TaAl12 (Im-3)

This crystal was built from WAl12 (Im-3) by replacing W by Ta.

Method
Structure relaxed by PBE in the program Quantum ESPRESSO. Relaxed separately: the machine-learned potential MACE-MPA-0.

Computing times, on virtual CPUs of a shared server
Method | k-points | One run
PBE (Quantum ESPRESSO) | 6×6×6 | 2 min on 2 CPUs
r2SCAN (GPAW) | 6×6×6 | not given
MACE-MPA-0 | n/a | under 1 s on 1 CPU
One run is the wall time to compute the 13-atom cell from scratch, at fixed geometry with those k-points, plus any analysis of its bands, orbitals and charges, which differs between methods.

The density of states is a broadened average over interpolated bands, and can be 20% or more from the value at the Fermi level itself.

Structure
data_TaAl12
_symmetry_space_group_name_H-M 'Im-3'
_symmetry_Int_Tables_number 204
_cell_length_a 7.662
_cell_length_b 7.662
_cell_length_c 7.662
_cell_angle_alpha 90
_cell_angle_beta 90
_cell_angle_gamma 90
loop_
_atom_site_label
_atom_site_fract_x
_atom_site_fract_y
_atom_site_fract_z
Al1 0 0.1871 0.3104
Ta1 0 0 0

Properties
Property | Method and value
Formation energy (eV/atom) | PBE gives −0.064, MACE-MPA-0 gives −0.083
Volume per atom (Å³) | PBE gives 17.30, MACE-MPA-0 gives 16.83
Bulk modulus (GPa) | MACE-MPA-0 gives 89
Density of states within 0.4 eV of E_F (states/eV per atom) | PBE gives 0.46

It has no band gap in PBE, and the states at the Fermi level are mainly Al p and Ta d.

Stability
At 0 K, MACE-MPA-0 finds no imaginary vibration at the zone centre.